Relaxed structures: HfSe2

In a sheet of HfSe2, every Se atom was replaced by S or Te. Each began in the structure of HfSe2, and the atoms and the in-plane lattice relaxed within its symmetry.

A sheet of HfSe2, relaxed in PBE (GPAW):
3
Lattice="3.7702 0 0 -1.8851 3.2651 0 0 0 16.1699" pbc="T T F"
Se 0 2.177 6.508
Hf 0 0 8.085
Se 1.885 1.088 9.662

A sheet of HfSe2, relaxed in rVV10 (Quantum ESPRESSO):
3
Lattice="3.7995 0 0 -1.8997 3.2904 0 0 0 16.1699" pbc="T T F"
Se 0 2.194 6.501
Hf 0 0 8.085
Se 1.9 1.097 9.669

A sheet of HfS2, relaxed in PBE (GPAW):
3
Lattice="3.6507 0 0 -1.8254 3.1616 0 0 0 15.9994" pbc="T T F"
S 0 2.108 6.551
Hf 0 0 8
S 1.825 1.054 9.448

A sheet of HfS2, relaxed in rVV10 (Quantum ESPRESSO):
3
Lattice="3.6728 0 0 -1.8364 3.1808 0 0 0 15.9994" pbc="T T F"
S 0 2.121 6.548
Hf 0 0 8
S 1.836 1.06 9.452

A sheet of HfTe2, relaxed in PBE (GPAW):
3
Lattice="3.9715 0 0 -1.9858 3.4394 0 0 0 16.4377" pbc="T T F"
Te 0 2.293 6.448
Hf 0 0 8.219
Te 1.986 1.146 9.99

A sheet of HfTe2, relaxed in rVV10 (Quantum ESPRESSO):
3
Lattice="4.0162 0 0 -2.0081 3.4781 0 0 0 16.4377" pbc="T T F"
Te 0 2.319 6.438
Hf 0 0 8.219
Te 2.008 1.159 10

A sheet of HfTe2, relaxed in r2SCAN (VASP):
3
Lattice="4.0056 0 0 -2.0028 3.4689 0 0 0 16.4377" pbc="T T F"
Te 0 2.313 6.487
Hf 0 0 8.219
Te 2.003 1.156 9.951

A sheet of HfS2, held on the lattice of HfSe2, relaxed in PBE (GPAW):
3
Lattice="3.7706 0 0 -1.8853 3.2655 0 0 0 16.1699" pbc="T T F"
S 0 2.177 6.693
Hf 0 0 8.085
S 1.885 1.088 9.477

A sheet of HfS2, held on the lattice of HfSe2, relaxed in rVV10 (Quantum ESPRESSO):
3
Lattice="3.7998 0 0 -1.8999 3.2907 0 0 0 16.1699" pbc="T T F"
S 0 2.194 6.692
Hf 0 0 8.085
S 1.9 1.097 9.478
